Hexagonal CsZrBr3 from first principles

This crystal was derived from RbZrBr3 (C2/m; itself made from RbTiBr3 by substitution) by replacing Rb by Cs.

How was it computed?
Quantum ESPRESSO relaxed the cell in PBEsol, with GBRV 1.5 ultrasoft PBEsol pseudopotentials, cutoffs of 45 Ry for the orbitals and 360 Ry for the density, and Gaussian smearing of 0.1 eV. A copy was also relaxed with the machine-learned potential MACE-MPA-0.

Computing times, on virtual CPUs of a shared server
Method | k-points | One run
PBEsol (Quantum ESPRESSO) | 5×5×6 | 2 min on 8 CPUs
r2SCAN (VASP) | 5×5×6 | not given
MACE-MPA-0 | n/a | under 1 s on 1 CPU
One run is the wall time to compute the 10-atom cell from scratch, at fixed geometry with those k-points, plus any analysis of its bands, orbitals and charges, which differs between methods.

The density of states is a broadened average over interpolated bands, and can be 20% or more from the value at the Fermi level itself. The formation energy's elemental references include the Br2 molecule.

Where are the atoms?
The crystal is hexagonal (P63/mmc). Its primitive cell in extended XYZ format, in Å:
10
Lattice="6.8898 3.9778 0 0 7.9556 0 0 0 5.7303" pbc="T T T"
Br 1.182 5.908 4.298
Br 2.365 7.956 1.433
Br 4.525 3.978 4.298
Br 5.707 6.026 1.433
Br 1.182 2.048 4.298
Br 5.707 9.885 1.433
Cs 4.593 7.956 4.298
Cs 2.297 3.978 1.433
Zr 0 0 0
Zr 0 0 2.865

What does the calculation predict?
Formation energy (eV/atom): PBEsol gives −1.582, MACE-MPA-0 gives −1.558
Volume per atom (Å³): PBEsol gives 31.41, MACE-MPA-0 gives 34.68
Density of states at E_F (states/eV per atom): PBEsol gives 0.51

It has no band gap in PBEsol, and the states at the Fermi level are mainly Zr d.

What is known of its stability?
At 0 K, MACE-MPA-0 finds a vibration that is very soft or unstable.